Computed properties of Ti3WCo8 (R3m)

This crystal was modelled from Ti3NbCo8 (R3m; itself made from TiCo2 by substitution) by replacing Nb by W.

We optimised the atoms and lattice with plane-wave PBEsol in VASP, keeping the symmetry. For comparison we relaxed it with the machine-learned potential PET-OMat-S.

Computing times, on virtual CPUs of a shared server
Method | k-points | One run
PBEsol (VASP) | 8×8×8 | 1.9 min on 6 CPUs
r2SCAN (VASP) | 8×8×8 | 3.6 min on 12 CPUs
PET-OMat-S | n/a | under 1 s on 1 CPU
One run is the wall time to compute the 12-atom cell from scratch, at fixed geometry with those k-points, plus any analysis of its bands, orbitals and charges, which differs between methods.

The density of states is a broadened average over interpolated bands, and can be 20% or more from the value at the Fermi level itself. The properties listed below are for a state with no moment on Co.

Method | Formation energy (eV/atom) | Volume per atom (Å³) | Density of states within 0.4 eV of E_F (states/eV per atom)
PBEsol | −0.254 | 11.65 | 1.47
PET-OMat-S | −0.217 | 12.14 | n/a

It has no band gap in PBEsol, and the states at the Fermi level are mainly Co d.

At 0 K, PET-OMat-S finds it unstable, with imaginary vibration at the zone centre (down to 66i cm⁻¹).

{"space_group": "R3m (No. 160, hexagonal axes)", "abc_angstrom": [4.625, 4.625, 22.654], "angles": [90, 90, 120], "sites": [["Ti", "3a", 0, 0, 0.9995], ["Ti", "3a", 0, 0, 0.4998], ["Ti", "3a", 0, 0, 0.6264], ["Co", "9b", 0.332, 0.166, 0.2286], ["Co", "3a", 0, 0, 0.3124], ["Co", "9b", 0.0029, 0.5014, 0.0633], ["Co", "3a", 0, 0, 0.8129], ["W", "3a", 0, 0, 0.1233]]}